Computed properties of Sr4GeSi3 (Pmm2)

Sr4GeSi3 was derived from Ba4GeSi3 (Pmm2) by replacing Ba by La, then replacing La by Sr.

r2SCAN: meta-GGA DFT (our DFT code), gave the structure
HSE06: hybrid DFT (our DFT code), relaxed for itself
PBEsol: plane-wave DFT (our DFT code), relaxed for itself
PET-MAD-S 1.6: machine-learned potential, relaxed for itself

Computing times, on virtual CPUs of a shared AMD EPYC server
Method | k-points | One run
r2SCAN (our DFT code) | 9×8×3 | 92 s on 1 CPU
r2SCAN (VASP) | 9×8×3 | not given
PBEsol (our DFT code) | 9×8×3 | 55 s on 1 CPU
SCAN (VASP) | 9×8×3 | not given
SCAN+rVV10 (VASP) | 9×8×3 | not given
HSE12s+SOC (our DFT code) | 9×8×3 | 3.9 min on 16 CPUs
HSE06 (our DFT code) | 9×8×3 | 1.8 min on 6 CPUs
PET-MAD-S 1.6 | n/a | under 1 s on 1 CPU
One run is the wall time to compute the 8-atom cell from scratch, at fixed geometry with those k-points, plus any analysis of its bands, orbitals and charges, which differs between methods.

HSE06 tends to make a metal's bands too wide and its moments too large, so a GGA is often nearer to measurement. The density of states is a broadened average over interpolated bands, and can be 20% or more from the value at the Fermi level itself.

data_Sr4GeSi3
_symmetry_space_group_name_H-M 'Pmm2'
_symmetry_Int_Tables_number 25
_cell_length_a 4.085
_cell_length_b 4.827
_cell_length_c 11.34
_cell_angle_alpha 90
_cell_angle_beta 90
_cell_angle_gamma 90
loop_
_atom_site_label
_atom_site_fract_x
_atom_site_fract_y
_atom_site_fract_z
Si1 0 0.5 0.2005
Si2 0.5 0 0.5703
Si3 0.5 0.5 0.0731
Ge1 0 0 0.7047
Sr1 0 0 0.0001
Sr2 0 0.5 0.4981
Sr3 0.5 0 0.2752
Sr4 0.5 0.5 0.7752

At 0 K, PET-MAD-S 1.6 finds no imaginary vibration in a supercell of 64 atoms.

Property | r2SCAN | HSE06 | PBEsol | PET-MAD-S 1.6
Formation energy (eV/atom) | −0.591 | −0.520 | −0.553 | −0.605
Volume per atom (Å³) | 27.95 | 27.88 | 27.02 | 28.01
Bulk modulus (GPa) | n/a | n/a | n/a | 44
Density of states within 0.4 eV of E_F (states/eV per atom) | 0.35 | 0.29 | 0.42 | n/a

It has no band gap in r2SCAN. It has none in HSE12s+SOC or HSE06 either.